Relaxed structures: HfRuNiSi2

In HfRuNiSi2, every Ni atom was replaced by Pd or Pt. Each began in the structure of HfRuNiSi2, and the atoms and the lattice relaxed within its symmetry.

HfRuNiSi2 (I-4m2), relaxed in revPBE (GPAW):
{"group": "I-4m2", "cell": {"a": 3.845, "c": 9.984}, "sites": [["Hf", "2a", 0, 0, 0], ["Ni", "2c", 0, 0.5, 0.25], ["Ru", "2d", 0, 0.5, 0.75], ["Si", "4e", 0, 0, 0.3837]]}

HfRuPdSi2 (I-4m2), relaxed in revPBE (GPAW):
{"group": "I-4m2", "cell": {"a": 3.962, "c": 10.068}, "sites": [["Hf", "2a", 0, 0, 0], ["Pd", "2c", 0, 0.5, 0.25], ["Ru", "2d", 0, 0.5, 0.75], ["Si", "4e", 0, 0, 0.3857]]}

HfRuPdSi2 (I-4m2), relaxed in r2SCAN (our DFT code):
{"group": "I-4m2", "cell": {"a": 3.919, "c": 9.954}, "sites": [["Hf", "2a", 0, 0, 0], ["Pd", "2c", 0, 0.5, 0.25], ["Ru", "2d", 0, 0.5, 0.75], ["Si", "4e", 0, 0, 0.3853]]}

HfRuPtSi2 (I-4m2), relaxed in revPBE (GPAW):
{"group": "I-4m2", "cell": {"a": 3.985, "c": 9.997}, "sites": [["Hf", "2a", 0, 0, 0], ["Pt", "2c", 0, 0.5, 0.25], ["Ru", "2d", 0, 0.5, 0.75], ["Si", "4e", 0, 0, 0.3854]]}

HfRuPdSi2 (I-4m2), held on the lattice of HfRuNiSi2, relaxed in revPBE (GPAW):
{"group": "I-4m2", "cell": {"a": 3.845, "c": 9.984}, "sites": [["Hf", "2a", 0, 0, 0], ["Pd", "2c", 0, 0.5, 0.25], ["Ru", "2d", 0, 0.5, 0.75], ["Si", "4e", 0, 0, 0.3874]]}

HfRuPdSi2 (I-4m2), held on the lattice of HfRuNiSi2, relaxed in r2SCAN (our DFT code):
{"group": "I-4m2", "cell": {"a": 3.8, "c": 9.869}, "sites": [["Hf", "2a", 0, 0, 0], ["Pd", "2c", 0, 0.5, 0.25], ["Ru", "2d", 0, 0.5, 0.75], ["Si", "4e", 0, 0, 0.3871]]}
